Orthorhombic ZrMo3CN3 from first principles

This crystal was built from ZrNb3CN3 (Amm2; itself made from NbN by substitution) by replacing Nb by Mo.

Structure relaxed by r2SCAN in our DFT code. Also run on that structure: the hybrid HSE06 (our DFT code). Relaxed separately: PBEsol (our DFT code).

Computing times, on virtual CPUs of a shared AMD EPYC server
Method | k-points | One run
r2SCAN (our DFT code) | 12×7×7 | 70 s on 1 CPU
r2SCAN (GPAW) | 12×7×7 | not given
PBEsol (our DFT code) | 12×7×7 | 42 s on 1 CPU
TM (VASP) | 12×7×7 | not given
rSCAN (VASP) | 12×7×7 | not given
HSE06 (our DFT code) | 10×6×6 | 64 s on 4 CPUs
One run is the wall time to compute the 8-atom cell from scratch, at fixed geometry with those k-points, plus any analysis of its bands, orbitals and charges, which differs between methods.

A machine-learned potential finds that this structure, once disturbed, distorts and gains at least 22 meV per atom. The formation energy's elemental references include diamond-cubic C. HSE06 tends to make a metal's bands too wide and its moments too large, so a GGA is often nearer to measurement. The density of states is a broadened average over interpolated bands, and can be 20% or more from the value at the Fermi level itself.

Property | Method and value
Formation energy (eV/atom) | r2SCAN gives −0.540, PBEsol gives −0.583
Volume per atom (Å³) | r2SCAN gives 10.68, PBEsol gives 10.43
Bulk modulus (GPa) | PBEsol gives 306
Density of states at E_F (states/eV per atom) | r2SCAN gives 0.50, HSE06 gives 0.37, PBEsol gives 0.52
Shear modulus (GPa) | PBEsol gives 107
Debye temperature from elasticity (K) | PBEsol gives 539
Highest phonon at Γ (cm⁻¹) | PBEsol gives 696

It has no band gap in r2SCAN, and the states at the Fermi level are mainly Mo d. It has none in HSE06 either. The machine-learned potential PET-OMAD-S has no result, as it relaxes the crystal to another structure.

At 0 K, PBEsol finds no imaginary vibration at the zone centre.

data_ZrMo3CN3
_symmetry_space_group_name_H-M 'Amm2'
_symmetry_Int_Tables_number 38
_cell_length_a 3.018
_cell_length_b 8.575
_cell_length_c 6.605
_cell_angle_alpha 90
_cell_angle_beta 90
_cell_angle_gamma 90
loop_
_atom_site_label
_atom_site_fract_x
_atom_site_fract_y
_atom_site_fract_z
C1 0 0 0.5174
N1 0 0 0.0261
N2 0.5 0.2395 0.2322
Zr1 0.5 0 0.7688
Mo1 0 0.2436 0.4681
Mo2 0.5 0 0.2872